CoPS (P21/c)

The starting structure is a calculated one from the Alexandria database (agm002233565).

The geometry is from r2SCAN (our DFT code, 500 eV cutoff) under symmetry constraints. Single-point runs followed with the hybrid HSE06 (VASP). Values from PBEsol (our DFT code) follow a separate relaxation.

Computing times, on virtual CPUs of a shared AMD EPYC server
Method | k-points | One run
r2SCAN (our DFT code) | 4×4×5 | 59 s on 1 CPU
r2SCAN (VASP) | 4×4×5 | not given
PBEsol (our DFT code) | 4×4×5 | 35 s on 1 CPU
r2SCAN+rVV10 (our DFT code) | 4×4×5 | 40 s on 1 CPU
HSE06 (VASP) | 3×3×3 | not given
HSE06 (our DFT code) | 3×3×3 | 66 s on 1 CPU
One run is the wall time to compute the 12-atom cell from scratch, at fixed geometry with those k-points, plus any analysis of its bands, orbitals and charges, which differs between methods.

The properties listed below are for a state with no moment on Co. The formation energy's elemental references include orthorhombic P and the S8 molecule.

The crystal is monoclinic (P21/c). Its primitive cell in POSCAR format:
CoPS
1.0
5.5698 0 -0.0187
0 5.3979 0
-1.3454 0 5.3719
P S Co
4 4 4
Direct
0.1434 0.1193 0.8548
0.8566 0.8807 0.1452
0.8566 0.6193 0.6452
0.1434 0.3807 0.3548
0.3454 0.6213 0.1577
0.6546 0.3787 0.8423
0.6546 0.1213 0.3423
0.3454 0.8787 0.6577
0.2471 0.0051 0.2518
0.7529 0.9949 0.7482
0.7529 0.5051 0.2482
0.2471 0.4949 0.7518

Co has 3 P at 2.21 to 2.22 and 3 S at 2.24 to 2.29 Å.

Band gap (eV): r2SCAN gives 0.57, HSE06 gives 1.31, PBEsol gives 0.28
Formation energy (eV/atom): r2SCAN gives −0.635, PBEsol gives −0.724
Volume per atom (Å³): r2SCAN gives 13.45, PBEsol gives 13.04
Bulk modulus (GPa): PBEsol gives 174
Harmonic-mean electron mass (m_e): r2SCAN gives 1.514
Harmonic-mean hole mass (m_e): r2SCAN gives 0.34

In r2SCAN the gap is indirect; the valence edge is mainly S p, P p and Co d; the conduction edge is mainly Co d.

A sample of this composition has been made, with a cell that fits Pa-3 (quoted by Houari et al., 2020).

At 0 K, PBEsol finds no imaginary vibration at the zone centre.